Relaxed structures: Ga2PAs

One point defect at a time was put into Ga2PAs: Ga vacancy (next to 3 As and 1 P); As-on-Ga antisite (next to 3 As and 1 P); Ga interstitial. The perfect cell has 28 atoms. Its lattice was held, and the atoms relaxed.

A neutral Ga interstitial in Ga2PAs (R3m), 28-atom cell, relaxed in PBE (VASP):
{"group": "R3", "cell": {"a": 10.522, "c": 19.493}, "sites": [["As", "3a", 0, 0, 0.5711], ["As", "9b", 0.0475, 0.2405, 0.237], ["As", "9b", 0.1425, 0.7162, 0.572], ["Ga", "3a", 0, 0, 0.1838], ["Ga", "3a", 0, 0, 0.3212], ["Ga", "3a", 0, 0, 0.6979], ["Ga", "9b", 0.0491, 0.2354, 0.8617], ["Ga", "9b", 0.0526, 0.2579, 0.3693], ["Ga", "9b", 0.1395, 0.7112, 0.6985], ["Ga", "9b", 0.143, 0.7133, 0.1931], ["P", "3a", 0, 0, 0.0644], ["P", "9b", 0.0594, 0.2361, 0.7404], ["P", "9b", 0.1432, 0.7157, 0.0718]]}
